Relaxed structures: AgSnInSe3

In AgSnInSe3, one Sn atom in 6 was replaced by Cu, Ge or Sb. All runs used one cell of 36 atoms, in which the atoms and the lattice relaxed.

AgSnInSe3 (Cmcm), relaxed in GAM (VASP):
{"group": "Cmcm", "cell": {"a": 4.09, "b": 15.694, "c": 11.286}, "sites": [["Ag", "4c", 0, 0.3455, 0.25], ["In", "4a", 0, 0, 0], ["Se", "4c", 0, 0.0527, 0.25], ["Se", "8f", 0, 0.379, 0.0248], ["Sn", "4c", 0, 0.3285, 0.75]]}

AgSnInSe3 (Cmcm), relaxed in r2SCAN+D3(BJ) (our DFT code):
{"group": "Cmcm", "cell": {"a": 3.922, "b": 13.807, "c": 10.964}, "sites": [["Ag", "4c", 0, 0.3424, 0.25], ["In", "4a", 0, 0, 0], ["Se", "4c", 0, 0.0412, 0.25], ["Se", "8f", 0, 0.3644, 0.019], ["Sn", "4c", 0, 0.3197, 0.75]]}

Cu substituting for Sn in AgSnInSe3 (Cmcm), 1 in 6, relaxed in r2SCAN (our DFT code):
{"group": "Amm2", "cell": {"a": 10.97, "b": 11.923, "c": 13.658}, "sites": [["Ag", "2a", 0, 0, 0.6834], ["Ag", "2b", 0.5, 0, 0.9796], ["Ag", "4d", 0, 0.1338, 0.1559], ["Ag", "4e", 0.5, 0.1642, 0.4877], ["Cu", "2a", 0, 0, 0.9778], ["In", "4c", 0.2474, 0, 0.3336], ["In", "8f", 0.245, 0.1666, 0.8367], ["Se", "2a", 0, 0, 0.3825], ["Se", "2b", 0.5, 0, 0.2909], ["Se", "4c", 0.2308, 0, 0.6998], ["Se", "4c", 0.2702, 0, 0.9726], ["Se", "4d", 0, 0.1673, 0.8885], ["Se", "4e", 0.5, 0.1699, 0.7918], ["Se", "8f", 0.2266, 0.1653, 0.1978], ["Se", "8f", 0.2702, 0.1654, 0.4719], ["Sn", "2b", 0.5, 0, 0.656], ["Sn", "4d", 0, 0.166, 0.5219], ["Sn", "4e", 0.5, 0.1645, 0.1504]]}

Cu substituting for Sn in AgSnInSe3 (Cmcm), 1 in 6, relaxed in PBEsol (our DFT code):
{"group": "Amm2", "cell": {"a": 10.934, "b": 11.928, "c": 12.867}, "sites": [["Ag", "2a", 0, 0, 0.7], ["Ag", "2b", 0.5, 0, 0.9727], ["Ag", "4d", 0, 0.129, 0.156], ["Ag", "4e", 0.5, 0.1631, 0.4795], ["Cu", "2a", 0, 0, 0.9776], ["In", "4c", 0.2475, 0, 0.335], ["In", "8f", 0.2458, 0.1676, 0.8361], ["Se", "2a", 0, 0, 0.3804], ["Se", "2b", 0.5, 0, 0.2968], ["Se", "4c", 0.2327, 0, 0.6911], ["Se", "4c", 0.268, 0, 0.9789], ["Se", "4d", 0, 0.1668, 0.8848], ["Se", "4e", 0.5, 0.1717, 0.7972], ["Se", "8f", 0.2277, 0.1645, 0.1904], ["Se", "8f", 0.2683, 0.1655, 0.4809], ["Sn", "2b", 0.5, 0, 0.6514], ["Sn", "4d", 0, 0.1656, 0.5307], ["Sn", "4e", 0.5, 0.1639, 0.1427]]}

Cu substituting for Sn in AgSnInSe3 (Cmcm), 1 in 6, relaxed in GAM (VASP) (doubtful: it relaxed to a cell whose proportions differ from the given one's by over 8%):
{"group": "Amm2", "cell": {"a": 11.313, "b": 12.231, "c": 15.61}, "sites": [["Ag", "2a", 0, 0, 0.6773], ["Ag", "2b", 0.5, 0, 0.9808], ["Ag", "4d", 0, 0.1684, 0.1836], ["Ag", "4e", 0.5, 0.1673, 0.489], ["Cu", "2a", 0, 0, 0.9446], ["In", "4c", 0.2484, 0, 0.3359], ["In", "8f", 0.2477, 0.1666, 0.835], ["Se", "2a", 0, 0, 0.3924], ["Se", "2b", 0.5, 0, 0.2828], ["Se", "4c", 0.2242, 0, 0.7122], ["Se", "4c", 0.2749, 0, 0.9554], ["Se", "4d", 0, 0.1752, 0.8865], ["Se", "4e", 0.5, 0.1675, 0.7818], ["Se", "8f", 0.2252, 0.1652, 0.2132], ["Se", "8f", 0.2753, 0.1668, 0.458], ["Sn", "2b", 0.5, 0, 0.6634], ["Sn", "4d", 0, 0.1698, 0.5099], ["Sn", "4e", 0.5, 0.1662, 0.1627]]}

Cu substituting for Sn in AgSnInSe3 (Cmcm), 1 in 6, relaxed in r2SCAN+D3(BJ) (our DFT code):
{"group": "Amm2", "cell": {"a": 10.934, "b": 11.854, "c": 13.351}, "sites": [["Ag", "2a", 0, 0, 0.6877], ["Ag", "2b", 0.5, 0, 0.9785], ["Ag", "4d", 0, 0.1322, 0.1565], ["Ag", "4e", 0.5, 0.1643, 0.4852], ["Cu", "2a", 0, 0, 0.9784], ["In", "4c", 0.2476, 0, 0.3345], ["In", "8f", 0.2453, 0.1667, 0.8363], ["Se", "2a", 0, 0, 0.3809], ["Se", "2b", 0.5, 0, 0.2937], ["Se", "4c", 0.2323, 0, 0.6963], ["Se", "4c", 0.2688, 0, 0.9748], ["Se", "4d", 0, 0.1674, 0.8856], ["Se", "4e", 0.5, 0.1704, 0.794], ["Se", "8f", 0.2278, 0.1651, 0.1955], ["Se", "8f", 0.2689, 0.1658, 0.4753], ["Sn", "2b", 0.5, 0, 0.6546], ["Sn", "4d", 0, 0.1666, 0.5237], ["Sn", "4e", 0.5, 0.1643, 0.1485]]}

Cu substituting for Sn in AgSnInSe3 (Cmcm), 1 in 6, relaxed in HSE06 (our DFT code) (doubtful: this method may have relaxed the cell to another structure than the given one):
{"group": "Amm2", "cell": {"a": 10.951, "b": 11.877, "c": 14.189}, "sites": [["Ag", "2a", 0, 0, 0.6793], ["Ag", "2b", 0.5, 0, 0.9798], ["Ag", "4d", 0, 0.1762, 0.1823], ["Ag", "4e", 0.5, 0.1641, 0.4895], ["Cu", "2a", 0, 0, 0.9435], ["In", "4c", 0.2477, 0, 0.3343], ["In", "8f", 0.2491, 0.1656, 0.8367], ["Se", "2a", 0, 0, 0.3862], ["Se", "2b", 0.5, 0, 0.2886], ["Se", "4c", 0.2298, 0, 0.7038], ["Se", "4c", 0.2706, 0, 0.9674], ["Se", "4d", 0, 0.1787, 0.8791], ["Se", "4e", 0.5, 0.1684, 0.7881], ["Se", "8f", 0.2308, 0.1668, 0.2039], ["Se", "8f", 0.2709, 0.1659, 0.4675], ["Sn", "2b", 0.5, 0, 0.6582], ["Sn", "4d", 0, 0.1687, 0.516], ["Sn", "4e", 0.5, 0.1649, 0.1556]]}

Ge substituting for Sn in AgSnInSe3 (Cmcm), 1 in 6, relaxed in r2SCAN (our DFT code):
{"group": "Amm2", "cell": {"a": 10.936, "b": 11.804, "c": 14.152}, "sites": [["Ag", "2a", 0, 0, 0.674], ["Ag", "2b", 0.5, 0, 0.9928], ["Ag", "4d", 0, 0.1446, 0.1659], ["Ag", "4e", 0.5, 0.1706, 0.4941], ["Ge", "2a", 0, 0, 0.9993], ["In", "4c", 0.2494, 0, 0.3353], ["In", "8f", 0.2494, 0.1664, 0.8331], ["Se", "2a", 0, 0, 0.3821], ["Se", "2b", 0.5, 0, 0.2919], ["Se", "4c", 0.2297, 0, 0.6996], ["Se", "4c", 0.2678, 0, 0.9659], ["Se", "4d", 0, 0.1605, 0.8804], ["Se", "4e", 0.5, 0.1666, 0.7883], ["Se", "8f", 0.2277, 0.1652, 0.2017], ["Se", "8f", 0.2702, 0.1679, 0.4666], ["Sn", "2b", 0.5, 0, 0.6523], ["Sn", "4d", 0, 0.1698, 0.5163], ["Sn", "4e", 0.5, 0.1644, 0.1554]]}

Ge substituting for Sn in AgSnInSe3 (Cmcm), 1 in 6, relaxed in PBEsol (our DFT code):
{"group": "Amm2", "cell": {"a": 10.911, "b": 11.763, "c": 13.387}, "sites": [["Ag", "2a", 0, 0, 0.6832], ["Ag", "2b", 0.5, 0, 0.9834], ["Ag", "4d", 0, 0.14, 0.1715], ["Ag", "4e", 0.5, 0.1706, 0.4853], ["Ge", "2a", 0, 0, 0.0039], ["In", "4c", 0.2495, 0, 0.3361], ["In", "8f", 0.249, 0.1665, 0.8329], ["Se", "2a", 0, 0, 0.3775], ["Se", "2b", 0.5, 0, 0.2976], ["Se", "4c", 0.2315, 0, 0.6923], ["Se", "4c", 0.2655, 0, 0.973], ["Se", "4d", 0, 0.1603, 0.8762], ["Se", "4e", 0.5, 0.1667, 0.7934], ["Se", "8f", 0.2294, 0.1649, 0.1947], ["Se", "8f", 0.2684, 0.1682, 0.4742], ["Sn", "2b", 0.5, 0, 0.6462], ["Sn", "4d", 0, 0.1702, 0.5232], ["Sn", "4e", 0.5, 0.1638, 0.1494]]}

Ge substituting for Sn in AgSnInSe3 (Cmcm), 1 in 6, relaxed in GAM (VASP):
{"group": "Amm2", "cell": {"a": 11.28, "b": 12.213, "c": 15.666}, "sites": [["Ag", "2a", 0, 0, 0.6795], ["Ag", "2b", 0.5, 0, 0.9869], ["Ag", "4d", 0, 0.165, 0.1787], ["Ag", "4e", 0.5, 0.1693, 0.4883], ["Ge", "2a", 0, 0, 0.9924], ["In", "4c", 0.2488, 0, 0.3345], ["In", "8f", 0.2507, 0.166, 0.8332], ["Se", "2a", 0, 0, 0.389], ["Se", "2b", 0.5, 0, 0.2821], ["Se", "4c", 0.2256, 0, 0.7108], ["Se", "4c", 0.2737, 0, 0.9545], ["Se", "4d", 0, 0.1596, 0.8864], ["Se", "4e", 0.5, 0.1664, 0.7804], ["Se", "8f", 0.2246, 0.1662, 0.2128], ["Se", "8f", 0.2743, 0.1676, 0.4551], ["Sn", "2b", 0.5, 0, 0.6605], ["Sn", "4d", 0, 0.1709, 0.5067], ["Sn", "4e", 0.5, 0.1657, 0.1622]]}

Ge substituting for Sn in AgSnInSe3 (Cmcm), 1 in 6, relaxed in r2SCAN+D3(BJ) (our DFT code):
{"group": "Amm2", "cell": {"a": 10.927, "b": 11.727, "c": 13.776}, "sites": [["Ag", "2a", 0, 0, 0.6775], ["Ag", "2b", 0.5, 0, 0.9895], ["Ag", "4d", 0, 0.1421, 0.1675], ["Ag", "4e", 0.5, 0.171, 0.491], ["Ge", "2a", 0, 0, 0.9995], ["In", "4c", 0.2494, 0, 0.3358], ["In", "8f", 0.2493, 0.1664, 0.833], ["Se", "2a", 0, 0, 0.3795], ["Se", "2b", 0.5, 0, 0.2955], ["Se", "4c", 0.2313, 0, 0.6961], ["Se", "4c", 0.2659, 0, 0.9692], ["Se", "4d", 0, 0.1607, 0.8771], ["Se", "4e", 0.5, 0.1666, 0.7914], ["Se", "8f", 0.2292, 0.1651, 0.1985], ["Se", "8f", 0.2686, 0.1681, 0.4703], ["Sn", "2b", 0.5, 0, 0.6507], ["Sn", "4d", 0, 0.1701, 0.5183], ["Sn", "4e", 0.5, 0.164, 0.154]]}

Ge substituting for Sn in AgSnInSe3 (Cmcm), 1 in 6, relaxed in HSE06 (our DFT code):
{"group": "Amm2", "cell": {"a": 10.877, "b": 11.779, "c": 14.632}, "sites": [["Ag", "2a", 0, 0, 0.6727], ["Ag", "2b", 0.5, 0, 0.9942], ["Ag", "4d", 0, 0.1552, 0.1684], ["Ag", "4e", 0.5, 0.1706, 0.4949], ["Ge", "2a", 0, 0, 0.9976], ["In", "4c", 0.2493, 0, 0.3344], ["In", "8f", 0.2498, 0.1661, 0.8333], ["Se", "2a", 0, 0, 0.3837], ["Se", "2b", 0.5, 0, 0.2878], ["Se", "4c", 0.229, 0, 0.7046], ["Se", "4c", 0.2686, 0, 0.9615], ["Se", "4d", 0, 0.1601, 0.8829], ["Se", "4e", 0.5, 0.1665, 0.7854], ["Se", "8f", 0.2276, 0.1659, 0.2062], ["Se", "8f", 0.2709, 0.1675, 0.4615], ["Sn", "2b", 0.5, 0, 0.6564], ["Sn", "4d", 0, 0.1696, 0.5111], ["Sn", "4e", 0.5, 0.1652, 0.1586]]}

Sb substituting for Sn in AgSnInSe3 (Cmcm), 1 in 6, relaxed in r2SCAN (our DFT code):
{"group": "Amm2", "cell": {"a": 11.008, "b": 11.822, "c": 14.01}, "sites": [["Ag", "2a", 0, 0, 0.6764], ["Ag", "2b", 0.5, 0, 0.9886], ["Ag", "4d", 0, 0.1688, 0.1733], ["Ag", "4e", 0.5, 0.1649, 0.4938], ["In", "4c", 0.2499, 0, 0.3339], ["In", "8f", 0.252, 0.1666, 0.8342], ["Sb", "2a", 0, 0, 0.0027], ["Se", "2a", 0, 0, 0.3762], ["Se", "2b", 0.5, 0, 0.2898], ["Se", "4c", 0.2302, 0, 0.7002], ["Se", "4c", 0.2641, 0, 0.9706], ["Se", "4d", 0, 0.1672, 0.8698], ["Se", "4e", 0.5, 0.1662, 0.7941], ["Se", "8f", 0.2289, 0.1662, 0.2001], ["Se", "8f", 0.2698, 0.1666, 0.4678], ["Sn", "2b", 0.5, 0, 0.6561], ["Sn", "4d", 0, 0.167, 0.5126], ["Sn", "4e", 0.5, 0.1661, 0.1526]]}

Sb substituting for Sn in AgSnInSe3 (Cmcm), 1 in 6, relaxed in PBEsol (our DFT code):
{"group": "Amm2", "cell": {"a": 10.985, "b": 11.762, "c": 13.279}, "sites": [["Ag", "2a", 0, 0, 0.6835], ["Ag", "2b", 0.5, 0, 0.9791], ["Ag", "4d", 0, 0.1645, 0.1795], ["Ag", "4e", 0.5, 0.1648, 0.4848], ["In", "4c", 0.2503, 0, 0.3352], ["In", "8f", 0.2513, 0.1668, 0.8343], ["Sb", "2a", 0, 0, 0.0064], ["Se", "2a", 0, 0, 0.3679], ["Se", "2b", 0.5, 0, 0.2979], ["Se", "4c", 0.2318, 0, 0.6933], ["Se", "4c", 0.2624, 0, 0.9772], ["Se", "4d", 0, 0.1675, 0.8646], ["Se", "4e", 0.5, 0.1663, 0.8002], ["Se", "8f", 0.2304, 0.1657, 0.1934], ["Se", "8f", 0.2679, 0.167, 0.4758], ["Sn", "2b", 0.5, 0, 0.6508], ["Sn", "4d", 0, 0.1651, 0.5181], ["Sn", "4e", 0.5, 0.1648, 0.1473]]}

Sb substituting for Sn in AgSnInSe3 (Cmcm), 1 in 6, relaxed in GAM (VASP) (doubtful: it relaxed to a cell whose proportions differ from the given one's by over 8%):
{"group": "Amm2", "cell": {"a": 11.318, "b": 12.324, "c": 15.575}, "sites": [["Ag", "2a", 0, 0, 0.6799], ["Ag", "2b", 0.5, 0, 0.9894], ["Ag", "4d", 0, 0.1698, 0.1803], ["Ag", "4e", 0.5, 0.1657, 0.4892], ["In", "4c", 0.2498, 0, 0.3331], ["In", "8f", 0.2549, 0.1668, 0.8341], ["Sb", "2a", 0, 0, 0.9896], ["Se", "2a", 0, 0, 0.3874], ["Se", "2b", 0.5, 0, 0.2795], ["Se", "4c", 0.2256, 0, 0.7126], ["Se", "4c", 0.2713, 0, 0.9574], ["Se", "4d", 0, 0.1659, 0.8834], ["Se", "4e", 0.5, 0.1664, 0.7814], ["Se", "8f", 0.2246, 0.1666, 0.2119], ["Se", "8f", 0.2746, 0.1665, 0.4553], ["Sn", "2b", 0.5, 0, 0.6616], ["Sn", "4d", 0, 0.1661, 0.5066], ["Sn", "4e", 0.5, 0.1654, 0.1596]]}

Sb substituting for Sn in AgSnInSe3 (Cmcm), 1 in 6, relaxed in r2SCAN+D3(BJ) (our DFT code):
{"group": "Amm2", "cell": {"a": 10.994, "b": 11.738, "c": 13.661}, "sites": [["Ag", "2a", 0, 0, 0.6785], ["Ag", "2b", 0.5, 0, 0.9851], ["Ag", "4d", 0, 0.1676, 0.1751], ["Ag", "4e", 0.5, 0.1646, 0.4908], ["In", "4c", 0.25, 0, 0.3344], ["In", "8f", 0.2516, 0.1666, 0.8342], ["Sb", "2a", 0, 0, 0.0045], ["Se", "2a", 0, 0, 0.3728], ["Se", "2b", 0.5, 0, 0.2934], ["Se", "4c", 0.2318, 0, 0.697], ["Se", "4c", 0.2623, 0, 0.9736], ["Se", "4d", 0, 0.1674, 0.8664], ["Se", "4e", 0.5, 0.1663, 0.7976], ["Se", "8f", 0.2305, 0.166, 0.1972], ["Se", "8f", 0.268, 0.1667, 0.4713], ["Sn", "2b", 0.5, 0, 0.6551], ["Sn", "4d", 0, 0.1669, 0.5138], ["Sn", "4e", 0.5, 0.1657, 0.1511]]}
